Trigonal SrLaCu2As2 from first principles

SrLaCu2As2 was derived from SrLaPt2As2 (P-3m1) by replacing Pt by Cu.

Method
Structure relaxed by r2SCAN in our DFT code. Relaxed separately: PBEsol (our DFT code).

Computing times, on virtual CPUs of a shared AMD EPYC server
Method | k-points | One run
r2SCAN (our DFT code) | 9×9×4 | 34 s on 1 CPU
PBEsol (our DFT code) | 9×9×4 | 18 s on 1 CPU
SCAN (GPAW) | 9×9×4 | not given
HSE06 (our DFT code) | 7×7×3 | 59 s on 2 CPUs
One run is the wall time to compute the 6-atom cell from scratch, at fixed geometry with those k-points, plus any analysis of its bands, orbitals and charges, which differs between methods.

The plasma energy is the unscreened one, from the bands' slopes on the Fermi surface, which was sampled on a fine grid of its own, and not on the k-mesh. It is not the plasmon's energy, which is shifted by transitions between bands. Among metals that have been measured, Drude fits to optical data mostly come within 10% of such values for simple and noble metals. They are up to about 40% lower for transition metals and their compounds, and lower still for strongly correlated ones. The mean over directions is a root mean square, and can be far from the value in any one direction: here the values in the basal plane and along c differ by a factor of up to 3.9. The resistivity is only the part that phonons cause in a perfect, ordered crystal, by the Boltzmann equation with harmonic phonons and no thermal expansion. In tests, half of 74 compounds measured 1.1 to 2 times r2SCAN's value, or 1.2 to 2.1 times PBEsol's, in part from their defects. A quarter measured more, carbides often several times as much, and a few about a third less than was computed. The mean over directions is the inverse of the mean conductivity, and is near a polycrystal's value.

Structure
{"space_group": "P-3m1 (No. 164)", "abc_angstrom": [4.19, 4.19, 8.643], "angles": [90, 90, 120], "sites": [["As", "2d", 0.6667, 0.3333, 0.2518], ["Sr", "1a", 0, 0, 0], ["La", "1b", 0, 0, 0.5], ["Cu", "2d", 0.3333, 0.6667, 0.268]]}

Properties
Method | Formation energy (eV/atom) | Volume per atom (Å³) | Resistivity from phonons at 300 K (mean over directions), in μΩ cm | Drude plasma energy (mean over directions), in eV
r2SCAN | −1.014 | 21.90 | 78.9 | 2.46
PBEsol | −0.888 | 21.21 | 54.9 | 2.48

It has no band gap in r2SCAN. It has none in HSE06 either.

Stability
At 0 K, r2SCAN finds no imaginary vibration in a supercell of 192 atoms.